Relaxed structures: Pb4SnSeTe4

Films of Pb4SnSeTe4 with (100) faces were cut to different thicknesses. Each has the bulk's composition, and bare surfaces. Indices refer to the conventional cell of the ordered crystal (Imm2). The in-plane lattice was held at the bulk's, and all atoms relaxed.

The (100) surface of Pb4SnSeTe4 (Imm2), 4.6 Å film, relaxed in PBE (VASP):
20
Lattice="6.475 0 0 0 22.9497 0 0 0 15.2847" pbc="T T F"
Te 3.238 2.278 6.422
Te 3.238 20.682 6.415
Te 3.238 7.02 6.486
Te 3.238 15.998 6.459
Se 3.238 11.39 6.715
Pb 0 2.19 6.797
Pb 0 11.46 6.828
Sn 0 20.742 6.789
Pb 0 6.896 6.854
Pb 0 16.091 6.851
Pb 3.238 4.616 8.434
Pb 3.238 18.371 8.431
Sn 3.238 9.267 8.496
Pb 3.238 13.665 8.488
Pb 3.238 22.935 8.457
Se 0 22.865 8.569
Te 0 4.524 8.826
Te 0 18.495 8.799
Te 0 9.207 8.87
Te 0 13.753 8.863

The (100) surface of Pb4SnSeTe4 (Imm2), 6.9 Å film, relaxed in PBE (VASP):
30
Lattice="6.475 0 0 0 22.9497 0 0 0 17.5694" pbc="T T F"
Te 3.238 2.294 6.502
Te 3.238 6.996 6.548
Te 3.238 16.027 6.478
Te 3.238 20.667 6.527
Pb 0 6.863 6.577
Pb 0 16.081 6.561
Pb 0 2.18 6.684
Se 3.238 11.381 6.745
Pb 0 11.487 6.66
Sn 0 20.762 6.749
Te 0 4.574 8.785
Pb 3.238 4.626 8.785
Te 0 9.203 8.785
Sn 3.238 9.349 8.785
Pb 3.238 13.636 8.785
Te 0 13.779 8.785
Pb 3.238 18.345 8.785
Te 0 18.407 8.785
Se 0 22.862 8.785
Pb 3.238 22.94 8.785
Se 3.238 11.381 10.824
Sn 0 20.762 10.821
Pb 0 2.18 10.885
Pb 0 11.487 10.909
Pb 0 6.863 10.992
Te 3.238 6.996 11.021
Pb 0 16.081 11.008
Te 3.238 20.667 11.043
Te 3.238 2.294 11.067
Te 3.238 16.027 11.091

The (100) surface of Pb4SnSeTe4 (Imm2), 9.1 Å film, relaxed in PBE (VASP):
40
Lattice="6.475 0 0 0 22.9497 0 0 0 19.8542" pbc="T T F"
Te 3.238 2.291 6.325
Te 3.238 15.961 6.334
Te 3.238 20.664 6.349
Te 3.238 7.046 6.376
Se 3.238 11.403 6.598
Pb 0 2.153 6.721
Pb 0 6.894 6.68
Pb 0 11.478 6.688
Pb 0 16.099 6.672
Sn 0 20.759 6.784
Pb 3.238 4.639 8.368
Sn 3.238 9.292 8.415
Pb 3.238 13.666 8.434
Pb 3.238 18.32 8.37
Pb 3.238 22.942 8.416
Se 0 22.886 8.605
Te 0 4.554 8.701
Te 0 9.199 8.726
Te 0 13.778 8.724
Te 0 18.423 8.719
Te 3.238 2.303 11.13
Te 3.238 6.948 11.135
Te 3.238 20.673 11.128
Se 3.238 11.412 11.249
Te 3.238 16.029 11.154
Pb 0 2.191 11.42
Pb 0 11.467 11.439
Sn 0 20.767 11.439
Pb 0 6.845 11.484
Pb 0 16.114 11.486
Sn 3.238 9.285 13.07
Pb 3.238 13.628 13.133
Pb 3.238 0.003 13.166
Pb 3.238 4.624 13.182
Pb 3.238 18.369 13.174
Se 0 22.878 13.257
Te 0 4.486 13.52
Te 0 9.189 13.505
Te 0 13.766 13.529
Te 0 18.521 13.478
